Tetragonal Mo3WSe12 from first principles

This crystal was derived from WO3 (P4/ncc) by replacing O by Se, then replacing 75% of the W by Mo in an ordered pattern.

Method
PBE+D3(BJ): plane-wave DFT (our DFT code), gave the structure
HSEsol: hybrid DFT (our DFT code), at the PBE+D3(BJ) geometry
r2SCAN+rVV10: meta-GGA DFT (VASP), at the PBE+D3(BJ) geometry

Computing times, on virtual CPUs of a shared Intel Xeon (Granite Rapids) server
Method | k-points | One run
PBE+D3(BJ) (our DFT code) | 5×5×3 | 3.9 min on 2 CPUs
r2SCAN+rVV10 (VASP) | 5×5×3 | not given
HSEsol (our DFT code) | 3×3×1 | 7.6 min on 2 CPUs
One run is the wall time to compute the 16-atom cell from scratch, at fixed geometry with those k-points, plus any analysis of its bands, orbitals and charges, which differs between methods.

A machine-learned potential finds that this structure, once disturbed, distorts and gains at least 132 meV per atom. The HSEsol k-mesh misses a band edge, which was reached by a step of 0.09 eV along the PBE+D3(BJ) bands. Spin-orbit coupling is left out of the properties listed below, though the crystal holds W. A review of the runs doubts the band gap from HSEsol (our DFT code), as the step to a band edge, which was taken from another method's bands, may not hold here.

Structure
The crystal is tetragonal (P4). Its primitive cell in extended XYZ format, in Å:
16
Lattice="-6.1857 0 0 0 -6.1857 0 0 0 11.4335" pbc="T T T"
Se -2.203 -2.203 8.565
Se -5.292 -5.287 2.869
Se -2.194 -3.987 2.869
Se -0.894 -0.899 2.869
Se -5.295 -0.89 8.565
Se -3.983 -3.983 8.565
Se -0.89 -5.296 8.565
Se -3.992 -2.199 2.869
Se 0 -3.093 11.405
Se -3.093 0 5.755
Se 0 -3.093 5.674
Se -3.093 0 0.025
W 0 -3.093 2.223
Mo 0 -3.093 7.913
Mo -3.093 0 3.517
Mo -3.093 0 9.22

Properties
Property | Method and value
Band gap (eV) | PBE+D3(BJ) gives 0.23, HSEsol gives 0.66, r2SCAN+rVV10 gives 0.37
Formation energy (eV/atom) | PBE+D3(BJ) gives −0.097
Volume per atom (Å³) | PBE+D3(BJ) gives 27.34

The machine-learned potential PET-OMAD-S+D3(BJ) has no result, as it relaxes the crystal to another structure.